Computed properties of Pd7Sn3 (C2/m)

The starting structure is a calculated one from the Alexandria database (agm002179612).

r2SCAN: meta-GGA DFT (our DFT code), gave the structure
HSE06: hybrid DFT (our DFT code), relaxed for itself
PBEsol: plane-wave DFT (our DFT code), relaxed for itself
PET-OMat-S: machine-learned potential, relaxed for itself

Computing times, on virtual CPUs of a shared AMD EPYC server
Method | k-points | One run
r2SCAN (our DFT code) | 8×8×5 | 2.4 min on 1 CPU
r2SCAN (VASP) | 8×8×5 | not given
PBEsol (our DFT code) | 8×8×5 | 1.7 min on 1 CPU
r2SCAN+SOC (our DFT code) | 8×8×5 | 2.1 min on 6 CPUs
MN15-L (VASP) | 8×8×5 | not given
HSE03 (our DFT code) | 8×8×5 | 69 s on 12 CPUs
HSE06 (our DFT code) | 8×8×5 | 77 s on 12 CPUs
PET-OMat-S | n/a | under 1 s on 1 CPU
One run is the wall time to compute the 10-atom cell from scratch, at fixed geometry with those k-points, plus any analysis of its bands, orbitals and charges, which differs between methods.

HSE06 tends to make a metal's bands too wide and its moments too large, so a GGA is often nearer to measurement. The density of states is a broadened average over interpolated bands, and can be 20% or more from the value at the Fermi level itself.

The crystal is monoclinic (C2/m). Its primitive cell in POSCAR format:
Pd7Sn3
1.0
-7.4963 0.0234 -0.0594
-6.3649 -3.9602 -0.0594
1.2404 0.3523 5.5441
Pd Sn
7 3
Direct
0 0 0
0.2026 0.2026 0.6299
0.7974 0.7974 0.3701
0.3839 0.3839 0.1484
0.6161 0.6161 0.8516
0.412 0.412 0.6655
0.588 0.588 0.3345
0 0 0.5
0.1911 0.1911 0.1509
0.8089 0.8089 0.8491

At 0 K, PBEsol finds no imaginary vibration at the zone centre.

Formation energy (eV/atom): r2SCAN gives −0.492, HSE06 gives −0.687, PBEsol gives −0.534, PET-OMat-S gives −0.510
Volume per atom (Å³): r2SCAN gives 16.51, HSE06 gives 16.49, PBEsol gives 16.13, PET-OMat-S gives 16.95
Bulk modulus (GPa): PBEsol gives 163, PET-OMat-S gives 132
Density of states at E_F (states/eV per atom): r2SCAN gives 0.38, HSE06 gives 0.33, PBEsol gives 0.38
Shear modulus (GPa): PBEsol gives 43, PET-OMat-S gives 34
Debye temperature from elasticity (K): PBEsol gives 259, PET-OMat-S gives 234
Highest phonon at Γ (cm⁻¹): PBEsol gives 201, PET-OMat-S gives 187

It has no band gap in r2SCAN. It has none in HSE03 or HSE06 either.